Relaxed structures: Pu5Si3

In Pu5Si3, every Pu atom was replaced by V or Ta. Each began in the structure of Pu5Si3, and the atoms and the lattice relaxed within its symmetry.

Pu5Si3 (I4/mcm), spin-polarized, relaxed in PBEsol (doubtful):
{"group": "I4/mcm", "cell": {"a": 11.329, "c": 5.256}, "sites": [["Pu", "4b", 0, 0.5, 0.25], ["Pu", "16k", 0.0867, 0.2208, 0], ["Si", "4a", 0, 0, 0.25], ["Si", "8h", 0.1601, 0.3399, 0.5]]}

Pu5Si3 (I4/mcm), spin-polarized, relaxed in r2SCAN:
{"group": "I4/mcm", "cell": {"a": 11.598, "c": 5.548}, "sites": [["Pu", "4b", 0, 0.5, 0.25], ["Pu", "16k", 0.0853, 0.2155, 0], ["Si", "4a", 0, 0, 0.25], ["Si", "8h", 0.1587, 0.3413, 0.5]]}

V5Si3 (I4/mcm), relaxed in PBEsol:
{"group": "I4/mcm", "cell": {"a": 9.309, "c": 4.677}, "sites": [["Si", "4a", 0, 0, 0.25], ["Si", "8h", 0.166, 0.334, 0.5], ["V", "4b", 0, 0.5, 0.25], ["V", "16k", 0.0748, 0.2249, 0]]}

Ta5Si3 (I4/mcm), relaxed in PBEsol (doubtful):
{"group": "I4/mcm", "cell": {"a": 9.924, "c": 5.066}, "sites": [["Si", "4a", 0, 0, 0.25], ["Si", "8h", 0.1654, 0.3346, 0.5], ["Ta", "4b", 0, 0.5, 0.25], ["Ta", "16k", 0.0754, 0.2202, 0]]}

Ta5Si3 (I4/mcm), relaxed in r2SCAN:
{"group": "I4/mcm", "cell": {"a": 9.96, "c": 5.091}, "sites": [["Si", "4a", 0, 0, 0.25], ["Si", "8h", 0.1653, 0.3347, 0.5], ["Ta", "4b", 0, 0.5, 0.25], ["Ta", "16k", 0.0752, 0.2199, 0]]}

Ta5Si3 (I4/mcm), held on the lattice of Pu5Si3, relaxed in PBEsol (doubtful):
{"group": "I4/mcm", "cell": {"a": 11.328, "c": 5.255}, "sites": [["Si", "4a", 0, 0, 0.25], ["Si", "8h", 0.1605, 0.3395, 0.5], ["Ta", "4b", 0, 0.5, 0.25], ["Ta", "16k", 0.0686, 0.2121, 0]]}
